Relaxed structures: LuScMn2Ru2Si4

Superlattices of LuScMn2Ru2Si4 and LuScMn2Ru2Ge4 were built with (001) interfaces. Each has n planes of Si and then n of Ge, and n was varied. Indices refer to the conventional cell of the ordered crystal (C222). On the tetragonal axes of the simpler crystal in which Lu and Sc aren't told apart, (001) is of the type {110}. Each stands free: its atoms and lattice relaxed, so the two kinds of layer share one in-plane lattice. The two pure crystals are given unstrained, in the same structure.

LuScMn2Ru2Si2Ge2 (C222), 1 + 1 superlattice, spin-polarized, relaxed in PBEsol:
{"group": "C222", "cell": {"a": 5.525, "b": 10.235, "c": 5.543}, "sites": [["Ge", "4g", 0, 0.3811, 0], ["Lu", "2a", 0, 0, 0], ["Mn", "4k", 0.25, 0.25, 0.258], ["Ru", "4k", 0.25, 0.25, 0.7385], ["Sc", "2c", 0, 0.5, 0.5], ["Si", "4h", 0, 0.1153, 0.5]]}

LuScMn2Ru2Si2Ge2 (P2), 2 + 2 superlattice, spin-polarized, relaxed in PBEsol:
{"group": "P2", "cell": {"a": 5.527, "b": 11.083, "c": 5.817, "beta": 118.36}, "sites": [["Ge", "2e", 0.1183, 0.7478, 0.2347], ["Ge", "2e", 0.3827, 0.0024, 0.7639], ["Lu", "1a", 0, 0.0037, 0], ["Lu", "1a", 0, 0.4968, 0], ["Mn", "1b", 0, 0.1305, 0.5], ["Mn", "1b", 0, 0.621, 0.5], ["Mn", "1d", 0.5, 0.3743, 0.5], ["Mn", "1d", 0.5, 0.8744, 0.5], ["Ru", "1b", 0, 0.3744, 0.5], ["Ru", "1b", 0, 0.8744, 0.5], ["Ru", "1d", 0.5, 0.1329, 0.5], ["Ru", "1d", 0.5, 0.6183, 0.5], ["Sc", "1c", 0.5, 0.2542, 0], ["Sc", "1c", 0.5, 0.7449, 0], ["Si", "2e", 0.1157, 0.2522, 0.2326], ["Si", "2e", 0.3825, 0.4977, 0.766]]}

LuScMn2Ru2Ge4 (C222), spin-polarized, relaxed in PBEsol:
{"group": "C222", "cell": {"a": 5.558, "b": 10.479, "c": 5.558}, "sites": [["Ge", "4g", 0, 0.3833, 0], ["Ge", "4h", 0, 0.116, 0.5], ["Lu", "2a", 0, 0, 0], ["Mn", "4k", 0.25, 0.25, 0.2513], ["Ru", "4k", 0.25, 0.25, 0.7488], ["Sc", "2c", 0, 0.5, 0.5]]}
